CsTaSBr4 (C2)

The starting structure is a calculated one, made by putting other elements into a structure from the Materials Project or the Crystallography Open Database and relaxing it with the learned potential PET-OMat.

The geometry is from PBEsol (VASP, 450 eV cutoff) under symmetry constraints. Single-point runs followed with the hybrid HSE06 (VASP) and SCAN+rVV10 (VASP). Values from the machine-learned potential PET-MAD-S 1.6 follow a separate relaxation.

Computing times, on virtual CPUs of a shared Intel Xeon server
Method | k-points | One run
PBEsol (VASP) | 6×6×4 | not given
SCAN+rVV10 (VASP) | 6×6×4 | not given
r2SCAN (GPAW) | 6×6×4 | 3.8 min on 8 CPUs
HSE06 (VASP) | 3×3×2 | not given
PET-MAD-S 1.6 | n/a | 2.3 s on 1 CPU
One run is the wall time to compute the 7-atom cell from scratch, at fixed geometry with those k-points, plus any analysis of its bands, orbitals and charges, which differs between methods. Semilocal runs correct the energies, forces and stresses of HSE06 (VASP) for a coarse k-mesh, and a single run's time leaves them out.

The formation energy's elemental references include the Br2 molecule and the S8 molecule. SCAN+rVV10 is the meta-GGA SCAN with nonlocal correlation for dispersion forces. SCAN+rVV10 typically makes a semiconductor's gap 0.8 eV too narrow. The HSE06 k-mesh is coarse, which can put its gap about 0.05 eV off.

The crystal is monoclinic (C2). Its primitive cell in POSCAR format:
CsTaSBr4
1.0
6.1936 -2.5495 -0.2931
6.1936 2.5495 -0.2931
-2.2223 0 7.219
S Br Cs Ta
1 4 1 1
Direct
0.0042 0.9958 0.5
0.6389 0.655 0.3452
0.345 0.3611 0.6548
0.6464 0.6631 0.8149
0.3369 0.3536 0.1851
0.9979 0.0021 0
0.5778 0.4222 0.5

Property | Method and value
Band gap (eV) | PBEsol gives 1.86, HSE06 gives 2.93, SCAN+rVV10 gives 2.22
Formation energy (eV/atom) | PBEsol gives −1.307, PET-MAD-S 1.6 gives −1.506
Volume per atom (Å³) | PBEsol gives 32.09, PET-MAD-S 1.6 gives 32.94
Mean static permittivity | PBEsol gives 7.3
Bulk modulus (GPa) | PBEsol gives 9, PET-MAD-S 1.6 gives 11
Harmonic-mean electron mass (m_e) | PBEsol gives 1.233, HSE06 gives 1.296, SCAN+rVV10 gives 1.380

In PBEsol the gap is indirect; the valence edge is mainly Br p and S p; the conduction edge is mainly Ta d.

At 0 K, PBEsol finds no imaginary vibration at the zone centre.